Zr2MoCoIr2Si3 (Amm2)

This crystal was modelled from Ti2MoCo3Si3 (Amm2; itself made from TiCoSi by substitution) by replacing 66.7% of the Co by Ir in an ordered pattern, then replacing Ti by Zr.

The geometry is from PBEsol (VASP, 500 eV cutoff) under symmetry constraints. Single-point runs followed with r2SCAN (Quantum ESPRESSO). Values from the machine-learned potential MACE-MPA-0 follow a separate relaxation.

Computing times, on virtual CPUs of a shared Intel Xeon server
Method | k-points | One run
PBEsol (VASP) | 9×7×7 | not given
r2SCAN (Quantum ESPRESSO) | 9×7×7 | 7.6 min on 16 CPUs
MACE-MPA-0 | n/a | under 1 s on 1 CPU
One run is the wall time to compute the 9-atom cell from scratch, at fixed geometry with those k-points, plus any analysis of its bands, orbitals and charges, which differs between methods.

The density of states is a broadened average over interpolated bands, and can be 20% or more from the value at the Fermi level itself. The spins were started parallel, and another order may lie lower.

The crystal is orthorhombic (Amm2). Its primitive cell in extended XYZ format, in Å:
9
Lattice="3.8762 0 0 0 5.327 3.2039 0 -5.327 3.2039" pbc="T T T"
Si 0 -1.61 3.234
Si 0 1.61 3.234
Si 1.938 0 6.223
Zr 1.938 -2.18 1.391
Zr 1.938 2.18 1.391
Ir 0 3.968 2.462
Ir 0 -3.968 2.462
Co 0 0 1.536
Mo 1.938 0 3.698

Property | PBEsol | MACE-MPA-0 | r2SCAN
Formation energy (eV/atom) | −0.895 | −0.835 | n/a
Spin moment per atom (μB) | 0.04 | n/a | 0.17
Volume per atom (Å³) | 14.70 | 14.95 | n/a
Bulk modulus (GPa) | n/a | 212 | n/a
Density of states at E_F (states/eV per atom) | 0.69 | n/a | 0.29

It has no band gap in PBEsol, and the states at the Fermi level are mainly Mo d and Co d. r2SCAN-L in the program VASP has no result, as it failed a test of convergence.

At 0 K, MACE-MPA-0 finds no imaginary vibration in a supercell of 72 atoms.